Relaxed structures: Ge7SSe5Te

In Ge7SSe5Te, every Ge atom was replaced by Sn or Pb. Each began in the structure of Ge7SSe5Te, and the atoms and the lattice relaxed within its symmetry.

Ge7SSe5Te (R3m), relaxed in PBEsol:
{"group": "R3m", "cell": {"a": 3.935, "c": 69.17}, "sites": [["Ge", "3a", 0, 0, 0.1454], ["Ge", "3a", 0, 0, 0.2835], ["Ge", "3a", 0, 0, 0.4254], ["Ge", "3a", 0, 0, 0.5693], ["Ge", "3a", 0, 0, 0.7116], ["Ge", "3a", 0, 0, 0.8553], ["Ge", "3a", 0, 0, 0.9975], ["S", "3a", 0, 0, 0.504], ["Se", "3a", 0, 0, 0.0719], ["Se", "3a", 0, 0, 0.2158], ["Se", "3a", 0, 0, 0.358], ["Se", "3a", 0, 0, 0.644], ["Se", "3a", 0, 0, 0.9299], ["Te", "3a", 0, 0, 0.7884]]}

Sn7SSe5Te (R3m), relaxed in PBEsol:
{"group": "R3m", "cell": {"a": 4.222, "c": 72.15}, "sites": [["S", "3a", 0, 0, 0.4978], ["Se", "3a", 0, 0, 0.0717], ["Se", "3a", 0, 0, 0.3577], ["Se", "3a", 0, 0, 0.6436], ["Se", "3a", 0, 0, 0.7858], ["Se", "3a", 0, 0, 0.9297], ["Sn", "3a", 0, 0, 0.001], ["Sn", "3a", 0, 0, 0.1431], ["Sn", "3a", 0, 0, 0.287], ["Sn", "3a", 0, 0, 0.429], ["Sn", "3a", 0, 0, 0.5731], ["Sn", "3a", 0, 0, 0.715], ["Sn", "3a", 0, 0, 0.8529], ["Te", "3a", 0, 0, 0.2127]]}

Pb7SSe5Te (R3m), relaxed in PBEsol:
{"group": "R3m", "cell": {"a": 4.328, "c": 74.172}, "sites": [["Pb", "3a", 0, 0, 0.147], ["Pb", "3a", 0, 0, 0.2852], ["Pb", "3a", 0, 0, 0.4269], ["Pb", "3a", 0, 0, 0.5712], ["Pb", "3a", 0, 0, 0.7131], ["Pb", "3a", 0, 0, 0.8572], ["Pb", "3a", 0, 0, 0.9991], ["S", "3a", 0, 0, 0.502], ["Se", "3a", 0, 0, 0.0702], ["Se", "3a", 0, 0, 0.2142], ["Se", "3a", 0, 0, 0.3563], ["Se", "3a", 0, 0, 0.6423], ["Se", "3a", 0, 0, 0.9283], ["Te", "3a", 0, 0, 0.787]]}

Sn7SSe5Te (R3m), held on the lattice of Ge7SSe5Te, relaxed in PBEsol:
{"group": "R3m", "cell": {"a": 3.934, "c": 69.317}, "sites": [["S", "3a", 0, 0, 0.5023], ["Se", "3a", 0, 0, 0.0702], ["Se", "3a", 0, 0, 0.2138], ["Se", "3a", 0, 0, 0.3562], ["Se", "3a", 0, 0, 0.6421], ["Se", "3a", 0, 0, 0.928], ["Sn", "3a", 0, 0, 0.1476], ["Sn", "3a", 0, 0, 0.2851], ["Sn", "3a", 0, 0, 0.4272], ["Sn", "3a", 0, 0, 0.571], ["Sn", "3a", 0, 0, 0.7131], ["Sn", "3a", 0, 0, 0.857], ["Sn", "3a", 0, 0, 0.9991], ["Te", "3a", 0, 0, 0.7875]]}
